Relaxed structures: WSe2

One point defect at a time was put into WSe2: Se vacancy; W-on-Se antisite; W vacancy. The perfect cell has 24 atoms. Its lattice was held, and the atoms relaxed.

A neutral Se vacancy in WSe2 (P63/mmc), 24-atom cell, relaxed in r2SCAN+rVV10:
{"group": "P3m1", "cell": {"a": 6.6, "c": 13.152}, "sites": [["Se", "1a", 0, 0, 0.8806], ["Se", "1c", "2/3", "1/3", 0.1245], ["Se", "1c", "2/3", "1/3", 0.3778], ["Se", "3d", 0.0061, 0.503, 0.8732], ["Se", "3d", 0.1663, 0.3327, 0.3778], ["Se", "3d", 0.1669, 0.3337, 0.1245], ["Se", "3d", 0.5004, 0.0008, 0.623], ["W", "1a", 0, 0, 0.2508], ["W", "1c", "2/3", "1/3", 0.7485], ["W", "3d", 0, 0.5, 0.2512], ["W", "3d", 0.1586, 0.3172, 0.7492]]}

A neutral Se vacancy in WSe2 (P63/mmc), 24-atom cell, relaxed in rVV10:
{"group": "P3m1", "cell": {"a": 6.703, "c": 13.185}, "sites": [["Se", "1a", 0, 0, 0.8833], ["Se", "1c", "2/3", "1/3", 0.1225], ["Se", "1c", "2/3", "1/3", 0.3799], ["Se", "3d", 0.006, 0.503, 0.8747], ["Se", "3d", 0.1663, 0.3326, 0.3799], ["Se", "3d", 0.1669, 0.3338, 0.1225], ["Se", "3d", 0.5003, 0.0005, 0.6208], ["W", "1a", 0, 0, 0.2509], ["W", "1c", "2/3", "1/3", 0.7481], ["W", "3d", 0, 0.5, 0.2513], ["W", "3d", 0.1576, 0.3152, 0.7488]]}

A neutral W-on-Se antisite in WSe2 (P63/mmc), 24-atom cell, relaxed in r2SCAN+rVV10:
{"group": "P3m1", "cell": {"a": 6.6, "c": 13.152}, "sites": [["Se", "1a", 0, 0, 0.8804], ["Se", "1c", "2/3", "1/3", 0.1279], ["Se", "1c", "2/3", "1/3", 0.382], ["Se", "3d", 0.0007, 0.5004, 0.8722], ["Se", "3d", 0.1651, 0.3303, 0.3817], ["Se", "3d", 0.1674, 0.3348, 0.1278], ["Se", "3d", 0.5017, 0.0034, 0.6193], ["W", "1a", 0, 0, 0.2533], ["W", "1a", 0, 0, 0.6082], ["W", "1c", "2/3", "1/3", 0.7475], ["W", "3d", 0.1554, 0.3109, 0.7439], ["W", "3d", 0.5005, 0.001, 0.2554]]}

A neutral W-on-Se antisite in WSe2 (P63/mmc), 24-atom cell, relaxed in rVV10:
{"group": "P3m1", "cell": {"a": 6.703, "c": 13.185}, "sites": [["Se", "1a", 0, 0, 0.8844], ["Se", "1c", "2/3", "1/3", 0.1244], ["Se", "1c", "2/3", "1/3", 0.3826], ["Se", "3d", 0.0011, 0.5005, 0.8755], ["Se", "3d", 0.1652, 0.3304, 0.3824], ["Se", "3d", 0.1674, 0.3348, 0.1245], ["Se", "3d", 0.5017, 0.0033, 0.6187], ["W", "1a", 0, 0, 0.252], ["W", "1a", 0, 0, 0.607], ["W", "1c", "2/3", "1/3", 0.7491], ["W", "3d", 0.1547, 0.3094, 0.7451], ["W", "3d", 0.5006, 0.0011, 0.254]]}

A neutral W vacancy in WSe2 (P63/mmc), 24-atom cell, spin-polarized, relaxed in r2SCAN+rVV10:
{"group": "P-6m2", "cell": {"a": 6.6, "c": 13.152}, "sites": [["Se", "2g", 0, 0, 0.3736], ["Se", "2i", "2/3", "1/3", 0.1201], ["Se", "6n", 0.1668, 0.3336, 0.1278], ["Se", "6n", 0.5, 0.0001, 0.3732], ["W", "1f", "2/3", "1/3", 0.5], ["W", "3j", 0.021, 0.5105, 0], ["W", "3k", 0.1668, 0.3336, 0.5]]}

A neutral W vacancy in WSe2 (P63/mmc), 24-atom cell, spin-polarized, relaxed in rVV10:
{"group": "P-6m2", "cell": {"a": 6.703, "c": 13.185}, "sites": [["Se", "2h", "1/3", "2/3", 0.1223], ["Se", "2i", "2/3", "1/3", 0.3715], ["Se", "6n", 0.1667, 0.3335, 0.3712], ["Se", "6n", 0.3341, 0.167, 0.1295], ["W", "1d", "1/3", "2/3", 0.5], ["W", "3j", 0.1567, 0.3135, 0], ["W", "3k", 0.333, 0.1665, 0.5]]}
